Relaxed structures: ZrTa2

One point defect at a time was put into ZrTa2: Zr vacancy; Ta vacancy; H interstitial. The perfect cell has 24 atoms. Its lattice was held, and the atoms relaxed.

ZrTa2 (Fd-3m), relaxed in r2SCAN:
{"group": "Fd-3m", "origin": 2, "cell": {"a": 7.851}, "sites": [["Ta", "16c", 0, 0, 0], ["Zr", "8b", 0.125, 0.125, 0.625]]}

A neutral Zr vacancy in ZrTa2 (Fd-3m), 24-atom cell, relaxed in r2SCAN:
{"group": "P-43m", "cell": {"a": 7.851}, "sites": [["Ta", "4e", 0.1242, 0.1242, 0.8758], ["Ta", "12i", 0.1097, 0.3673, 0.6327], ["Zr", "3d", 0, 0, 0.5], ["Zr", "4e", 0.2499, 0.2499, 0.2499]]}

A neutral Zr vacancy in ZrTa2 (Fd-3m), 24-atom cell, relaxed in PBEsol:
{"group": "P-43m", "cell": {"a": 7.783}, "sites": [["Ta", "4e", 0.1243, 0.1243, 0.8757], ["Ta", "12i", 0.1125, 0.3687, 0.6313], ["Zr", "3d", 0, 0, 0.5], ["Zr", "4e", 0.2497, 0.2497, 0.2497]]}

A neutral Ta vacancy in ZrTa2 (Fd-3m), 24-atom cell, relaxed in r2SCAN:
{"group": "R-3m", "cell": {"a": 11.103, "c": 13.599}, "sites": [["Ta", "9e", 0, 0.5, 0], ["Ta", "18g", 0, 0.2511, 0.5], ["Ta", "18h", 0.0828, 0.1655, 0.1356], ["Zr", "6c", 0, 0, 0.3681], ["Zr", "18h", 0.0217, 0.5109, 0.3813]]}

A neutral Ta vacancy in ZrTa2 (Fd-3m), 24-atom cell, relaxed in PBEsol:
{"group": "R-3m", "cell": {"a": 11.007, "c": 13.481}, "sites": [["Ta", "9e", 0, 0.5, 0], ["Ta", "18g", 0, 0.2515, 0.5], ["Ta", "18h", 0.0827, 0.1654, 0.1356], ["Zr", "6c", 0, 0, 0.3675], ["Zr", "18h", 0.022, 0.511, 0.3811]]}

A neutral H interstitial in ZrTa2 (Fd-3m), 24-atom cell, relaxed in r2SCAN:
25
Lattice="0 7.8513 0 0 0 7.8513 7.8513 0 0" pbc="T T T"
Zr 3.903 0.004 0.004
Ta 0.924 1.007 1.007
Ta 2.96 2.938 1.023
Ta 4.871 4.931 1
Ta 6.894 6.864 0.993
Zr 5.87 1.963 1.963
Zr 1.965 5.904 1.962
Ta 2.96 1.023 2.938
Ta 0.911 2.931 2.931
Ta 6.926 4.923 2.895
Ta 4.877 6.902 2.899
Zr 3.895 3.924 3.924
Zr 7.846 7.842 3.925
H 5.825 4.438 4.438
Ta 4.871 1 4.931
Ta 6.926 2.895 4.923
Ta 0.982 4.929 4.929
Ta 2.99 6.852 4.911
Zr 1.965 1.962 5.904
Zr 5.889 5.905 5.905
Ta 6.894 0.993 6.864
Ta 4.877 2.899 6.902
Ta 2.99 4.911 6.852
Ta 0.937 6.85 6.85
Zr 7.846 3.925 7.842

A neutral H interstitial in ZrTa2 (Fd-3m), 24-atom cell, relaxed in PBEsol:
25
Lattice="0 7.7834 0 0 0 7.7834 7.7834 0 0" pbc="T T T"
Zr 3.881 0.006 0.006
Ta 0.958 0.981 0.981
Ta 2.916 2.922 0.99
Ta 4.854 4.877 0.979
Ta 6.812 6.818 0.976
Zr 5.824 1.947 1.947
Zr 1.95 5.846 1.941
Ta 2.916 0.99 2.922
Ta 0.934 2.912 2.912
Ta 6.844 4.868 2.88
Ta 4.863 6.833 2.908
Zr 3.846 3.881 3.881
Zr 7.781 7.773 3.893
H 5.737 4.42 4.42
Ta 4.854 0.979 4.877
Ta 6.844 2.88 4.868
Ta 0.975 4.874 4.874
Ta 2.933 6.8 4.86
Zr 1.95 1.941 5.846
Zr 5.838 5.868 5.868
Ta 6.812 0.976 6.818
Ta 4.863 2.908 6.833
Ta 2.933 4.86 6.8
Ta 0.961 6.807 6.807
Zr 7.781 3.893 7.773
